Crystal record: Gd2Ir3Pb5 (Cmc21)

The starting structure is that of Tb2Rh3Sn5 (Cmc21), with Tb replaced by Gd, Sn replaced by Pb, and Rh replaced by Ir.

Method
VASP relaxed the atoms and the lattice in PBE+U, with PBE PAW potentials (Gd, Ir, Pb_d), a 520 eV cutoff, Gaussian smearing of 0.1 eV, U = 6 eV on Gd f and 6×4×6 k-points along the computed cell's own vectors. The spins are collinear and spin–orbit coupling is left out, so no moment has an orbital part. An atom's moment is the part within a sphere round it, so the atoms' moments needn't add up to the cell's. In a test, a search of spin orders like the one below ended with antiparallel spins for three in four known antiferromagnets, and with parallel ones for seven in eight ferromagnets.

Computing times, on virtual CPUs of a shared Intel Xeon server
Method | k-points | Work | Runs | Total CPU time
PBE+U (VASP) | 6×4×6 | 1 cell of 20 atoms, relaxed | 6 | 63 h
A total includes any relaxation, mostly from another method's geometry, and further runs for band edges, spin states, other properties or references, whose cells and meshes can differ.

The PBE+U formation energy is against the pure elements, each relaxed by the same method, and has no fitted corrections. In a test on known compounds, such values lay typically 0.05 eV per atom from measured enthalpies, and over 0.18 in one case of ten. It doesn't show whether the crystal is stable against other compounds.

Results
Net spin moment of the 20-atom cell: PBE+U gives 28.62 μB
Formation energy: PBE+U gives −0.212 eV/atom
Volume: PBE+U gives 23.73 Å³ per atom

In PBE+U the state given has parallel spins, and no gap or one of under 0.1 eV. Its spins started with sizes of 7 μB on Gd. The crystal was first relaxed from a start with parallel spins, and two other patterns of signs were then tried at that geometry. The first state is the one given. The nearest other had antiparallel spins that don't cancel, with a net moment of 14.34 μB for this cell, and lay within 1 meV per atom of Gd of it, above or below. So small a difference leaves the true order open. The relaxation kept the symmetry of the atoms and their starting spins. Any distortions of under 0.02 Å were then averaged out.

Structure
The crystal is orthorhombic (Cmc21). Its 20-atom cell in fractional coordinates:
a, b, c = 4.516, 7.556, 14.091 Å; α, β, γ = 90°, 80.78°, 90°
Gd 0.8313 0.7834 0.3373
Gd 0.1687 0.2834 0.6627
Gd 0.5255 0.7226 0.949
Gd 0.4745 0.2226 0.051
Ir 0.9533 0.5038 0.0934
Ir 0.0467 0.0038 0.9066
Ir 0.223 0.7738 0.554
Ir 0.777 0.2738 0.446
Ir 0.6061 0.4743 0.7878
Ir 0.3939 0.9743 0.2122
Pb 0.1212 0.7329 0.7575
Pb 0.8788 0.2329 0.2425
Pb 0.2946 0.0574 0.4108
Pb 0.7054 0.5574 0.5892
Pb 0.4037 0.5997 0.1927
Pb 0.5963 0.0997 0.8073
Pb 0.0475 0.3872 0.9049
Pb 0.9525 0.8872 0.0951
Pb 0.7084 0.9928 0.5832
Pb 0.2916 0.4928 0.4168

Spin moments in μB, in the same order of atoms:
PBE+U: 6.93 6.93 6.92 6.92 −0.06 −0.06 −0.04 −0.04 −0.04 −0.04 0.00 0.00 0.00 0.00 0.00 0.00 0.00 0.00 −0.01 −0.01